Relaxed structures: Mg2Zn2SiGeS8

In Mg2Zn2SiGeS8, one Zn atom in 4 was replaced by Li, Al or In. All runs used one cell of 28 atoms, in which the atoms and the lattice relaxed.

Li substituting for Zn in Mg2Zn2SiGeS8 (C2/m), 1 in 4, relaxed in r2SCAN:
28
Lattice="-0.0177 7.1462 -0.0181 3.6112 3.5516 5.1895 10.8331 -3.5864 -5.1631" pbc="T T T"
S 10.898 0.121 -2.59
Si 5.408 1.78 -2.591
Ge 9.052 1.79 -2.607
S 7.15 3.399 -2.576
S 10.876 3.373 -2.619
S 7.118 0.143 -2.54
Mg 3.605 5.34 -1.101
Mg 10.845 5.292 -1.106
S 1.642 1.827 -0.258
S 5.53 1.787 -0.285
S 12.745 1.764 -0.299
S 8.841 1.757 -0.241
Li 0 0 0
Zn 7.222 -0.017 0.013
Zn -0.009 3.573 -0.009
Zn 7.213 3.556 0.004
S 5.586 5.354 0.249
S 1.682 5.348 0.307
S 8.896 5.325 0.293
S 12.784 5.284 0.266
Mg 3.582 1.819 1.114
Mg 10.821 1.771 1.109
S 7.309 6.969 2.548
S 3.551 3.738 2.627
S 7.276 3.712 2.585
Si 1.797 5.349 2.586
Ge 5.375 5.321 2.616
S 3.528 6.99 2.599

Li substituting for Zn in Mg2Zn2SiGeS8 (C2/m), 1 in 4, relaxed in PBEsol:
28
Lattice="-0.0239 7.093 -0.017 3.5866 3.5228 5.1812 10.7732 -3.57 -5.1557" pbc="T T T"
S 10.839 0.106 -2.597
Si 5.375 1.762 -2.586
Ge 8.993 1.762 -2.604
S 10.821 3.343 -2.633
S 7.1 3.371 -2.56
S 7.072 0.132 -2.525
Mg 10.783 5.237 -1.103
Mg 3.581 5.298 -1.095
S 12.676 1.733 -0.299
S 1.616 1.807 -0.253
S 5.499 1.764 -0.286
S 8.775 1.74 -0.24
Li 0 0 0
Zn 7.18 -0.024 0.013
Zn -0.012 3.547 -0.009
Zn 7.168 3.523 0.004
S 5.561 5.306 0.248
S 12.72 5.239 0.262
S 1.66 5.313 0.307
S 8.836 5.281 0.295
Mg 10.755 1.748 1.104
Mg 3.553 1.808 1.111
S 7.264 6.914 2.534
S 3.515 3.703 2.641
S 7.236 3.674 2.569
Si 1.781 5.308 2.582
Ge 5.343 5.284 2.613
S 3.497 6.94 2.606

Al substituting for Zn in Mg2Zn2SiGeS8 (C2/m), 1 in 4, relaxed in r2SCAN:
28
Lattice="0.0317 7.2378 0.0241 3.6285 3.6519 5.1592 10.7916 -3.5882 -5.137" pbc="T T T"
S 10.908 0.248 -2.607
Si 5.412 1.825 -2.556
S 10.914 3.536 -2.642
S 7.151 0.202 -2.539
Ge 8.976 1.846 -2.53
S 7.114 3.476 -2.512
Mg 3.678 5.441 -1.141
Mg 10.865 5.518 -1.122
S 5.514 1.822 -0.256
S 12.742 1.826 -0.215
S 8.837 1.86 -0.159
S 1.59 1.753 -0.134
Al 0 0 0
Zn 7.21 0.032 0.011
Zn 0.016 3.619 0.012
Zn 7.226 3.651 0.023
S 5.614 5.442 0.205
S 12.862 5.549 0.18
S 1.71 5.475 0.262
S 8.938 5.479 0.302
Mg 3.587 1.783 1.169
Mg 10.774 1.86 1.187
S 7.337 3.825 2.558
Si 1.83 5.445 2.592
Ge 5.476 5.455 2.576
S 7.301 7.1 2.586
S 3.537 3.765 2.689
S 3.544 7.054 2.654

Al substituting for Zn in Mg2Zn2SiGeS8 (C2/m), 1 in 4, relaxed in PBEsol:
28
Lattice="0.0367 7.203 0.0216 3.611 3.6352 5.1364 10.7372 -3.5616 -5.1199" pbc="T T T"
S 10.857 0.254 -2.612
S 10.861 3.526 -2.639
S 7.112 0.206 -2.523
Si 5.387 1.821 -2.549
Ge 8.935 1.847 -2.528
S 7.078 3.465 -2.498
Mg 3.666 5.418 -1.14
Mg 10.808 5.503 -1.125
S 5.5 1.822 -0.256
S 12.684 1.832 -0.22
S 8.781 1.852 -0.161
S 1.581 1.753 -0.135
Al 0 0 0
Zn 7.174 0.037 0.008
Zn 0.018 3.601 0.011
Zn 7.192 3.638 0.019
S 5.604 5.424 0.199
S 12.804 5.524 0.173
S 1.7 5.444 0.258
S 8.885 5.454 0.294
Mg 3.577 1.774 1.163
Mg 10.719 1.858 1.178
S 7.307 3.812 2.536
Si 1.824 5.419 2.579
Ge 5.449 5.43 2.566
S 7.273 7.071 2.561
S 3.524 3.751 2.677
S 3.528 7.022 2.65

In substituting for Zn in Mg2Zn2SiGeS8 (C2/m), 1 in 4, relaxed in r2SCAN:
28
Lattice="0.0014 7.2979 -0.026 3.6449 3.6311 5.2071 10.8387 -3.6284 -5.1405" pbc="T T T"
S 10.947 0.191 -2.595
Si 5.42 1.835 -2.583
S 7.14 0.165 -2.529
Ge 8.992 1.78 -2.507
S 7.153 3.467 -2.538
S 10.938 3.474 -2.541
Mg 3.703 5.509 -1.194
Mg 10.873 5.523 -1.121
S 5.529 1.835 -0.277
S 1.661 1.909 -0.2
S 12.72 1.868 -0.228
S 8.842 1.817 -0.13
In 0 0 0
Zn 7.242 0.001 0.033
Zn 0.001 3.649 -0.013
Zn 7.242 3.65 0.02
S 12.824 5.392 0.241
S 5.642 5.483 0.17
S 1.764 5.432 0.269
S 8.956 5.466 0.317
Mg 3.612 1.777 1.162
Mg 10.782 1.792 1.235
Ge 5.493 5.52 2.547
S 3.547 3.827 2.581
S 7.332 3.834 2.579
Si 1.823 5.464 2.591
S 3.538 7.109 2.636
S 7.345 7.136 2.569

In substituting for Zn in Mg2Zn2SiGeS8 (C2/m), 1 in 4, relaxed in PBEsol:
28
Lattice="-0.0043 7.2603 -0.0326 3.62 3.6048 5.1869 10.7754 -3.6134 -5.1203" pbc="T T T"
S 10.884 0.183 -2.598
Si 5.386 1.823 -2.576
S 7.087 0.16 -2.511
Ge 8.94 1.77 -2.499
S 7.107 3.445 -2.521
S 10.869 3.445 -2.532
Mg 3.679 5.483 -1.2
Mg 10.801 5.495 -1.123
S 5.502 1.822 -0.278
S 1.645 1.909 -0.208
S 12.644 1.856 -0.231
S 8.774 1.801 -0.126
In 0 0 0
Zn 7.198 -0.004 0.033
Zn -0.002 3.63 -0.016
Zn 7.196 3.626 0.017
S 12.746 5.343 0.242
S 5.617 5.45 0.16
S 1.748 5.396 0.265
S 8.889 5.43 0.312
Mg 3.59 1.756 1.157
Mg 10.712 1.769 1.234
Ge 5.451 5.482 2.533
S 7.304 7.092 2.545
S 3.523 3.807 2.566
S 7.285 3.807 2.555
Si 1.808 5.433 2.577
S 3.507 7.069 2.632
